Monoclinic LiAgAl2Te3Se from first principles

This crystal was built from LiAgAl2Se4 (I-42m) by replacing 75% of the Se by Te in an ordered pattern.

How was it computed?
Structure relaxed by HSE06 in our DFT code. Relaxed separately: r2SCAN (our DFT code) and the machine-learned potential PET-OMat-S.

Computing times, on virtual CPUs of a shared AMD EPYC server
Method | k-points | One run
HSE06 (our DFT code) | 5×5×5 | 96 s on 4 CPUs
r2SCAN (our DFT code) | 5×5×5 | 1.8 min on 1 CPU
PET-OMat-S | n/a | under 1 s on 1 CPU
One run is the wall time to compute the 8-atom cell from scratch, at fixed geometry with those k-points, plus any analysis of its bands, orbitals and charges, which differs between methods.

Spin-orbit coupling is left out of the properties listed below, though the crystal holds Te.

Where are the atoms?
The crystal is monoclinic (Cm). Its primitive cell in JSON:
{"lattice_angstrom": [[-4.2291, 0.0214, 4.1465], [-4.2291, 0.0214, -4.1465], [0.0331, -6.4833, 4.1465]], "species": ["Li", "Al", "Al", "Te", "Te", "Te", "Se", "Ag"], "fractional": [[0.9687, 0.9827, 0.014], [0.2663, 0.239, 0.4917], [0.7473, 0.7581, 0.4917], [0.3807, 0.6275, 0.7318], [0.1167, 0.3692, 0.2525], [0.8957, 0.1125, 0.7318], [0.6175, 0.8946, 0.2772], [0.5072, 0.5164, 0.0092]]}

What does the calculation predict?
Method | Band gap (eV) | Formation energy (eV/atom) | Volume per atom (Å³) | Bulk modulus (GPa)
HSE06 | 1.79 | −0.729 | 28.42 | n/a
r2SCAN | 1.42 | −0.705 | 28.43 | n/a
PET-OMat-S | n/a | −0.599 | 29.02 | 37

In HSE06 the gap is nearly direct. LDA in the program GPAW disagrees on the band gap, giving 0.83 eV. BEEF-vdW typically makes a semiconductor's gap 0.9 eV too narrow. BEEF-vdW in the program VASP disagrees on the band gap, giving 0.96 eV.

What is known of its stability?
At 0 K, HSE06 finds no imaginary vibration at the zone centre. Its HSE06 energy of mixing from LiAgAl2Se4 and LiAgAl2Te4 in the I-42m structure is +9 meV/atom.